K2PbSnP2 (P3m1)

This crystal was derived from K2PbSnAs2 (P3m1) by replacing As by P.

The geometry is from r2SCAN (our DFT code, 500 eV cutoff) under symmetry constraints. Single-point runs followed with the hybrid HSE06 (PySCF). Values from PBEsol (our DFT code) and the machine-learned potential PET-OMat-S follow a separate relaxation.

Computing times, on virtual CPUs of a shared AMD EPYC server
Method | k-points | One run
r2SCAN (our DFT code) | 8×8×2 | 41 s on 1 CPU
PBEsol (our DFT code) | 8×8×2 | 22 s on 1 CPU
LAK (VASP) | 8×8×2 | not given
HSE12s (VASP) | 4×4×1 | not given
HSE06 (PySCF) | 4×4×1 | not given
PET-OMat-S | n/a | under 1 s on 1 CPU
One run is the wall time to compute the 6-atom cell from scratch, at fixed geometry with those k-points, plus any analysis of its bands, orbitals and charges, which differs between methods.

Spin-orbit coupling is left out of the properties listed below, though the crystal holds Pb. The formation energy's elemental references include orthorhombic P.

Trigonal, P3m1 (No. 156), with a = 4.080 Å, c = 12.676 Å
K 1a (0, 0, 0.9970), 1b (1/3, 2/3, 0.4956)
P 1a (0, 0, 0.3240), 1b (1/3, 2/3, 0.8273)
Sn 1c (2/3, 1/3, 0.2255)
Pb 1c (2/3, 1/3, 0.7219)

At 0 K, r2SCAN finds no imaginary vibration at the zone centre.

Property | r2SCAN | HSE06 | PBEsol | PET-OMat-S
Band gap (eV) | 0.90 | 1.07 | 0.64 | n/a
Formation energy (eV/atom) | −0.429 | n/a | −0.318 | −0.324
Volume per atom (Å³) | 30.45 | n/a | 29.67 | 31.38
Bulk modulus (GPa) | n/a | n/a | 28 | 23
Harmonic-mean electron mass (m_e) | 0.141 | n/a | 0.125 | n/a
Harmonic-mean hole mass (m_e) | 0.47 | n/a | 0.42 | n/a
Shear modulus (GPa) | n/a | n/a | 17 | 15
Debye temperature from elasticity (K) | n/a | n/a | 213 | 197
Highest TO phonon at Γ (cm⁻¹) | 301 | n/a | 296 | 291

In r2SCAN the gap is nearly direct; the valence edge is mainly P p. TASK in the program GPAW has no result, as it didn't converge within the allowed steps.